Relaxed structures: ScRu

In ScRu, a fraction x of the Ru atoms was replaced by Cu. Every composition used one cell of 8 atoms with 4 of these sites, and the atoms and the lattice relaxed.

Sc2CuRu (P4/mmm), relaxed in PBEsol (VASP):
{"group": "P4/mmm", "cell": {"a": 4.48, "c": 3.222}, "sites": [["Cu", "1a", 0, 0, 0], ["Ru", "1c", 0.5, 0.5, 0], ["Sc", "2e", 0, 0.5, 0.5]]}

Sc2CuRu (P4/mmm), relaxed in LDA (Quantum ESPRESSO):
{"group": "P4/mmm", "cell": {"a": 4.421, "c": 3.184}, "sites": [["Cu", "1a", 0, 0, 0], ["Ru", "1c", 0.5, 0.5, 0], ["Sc", "2e", 0, 0.5, 0.5]]}
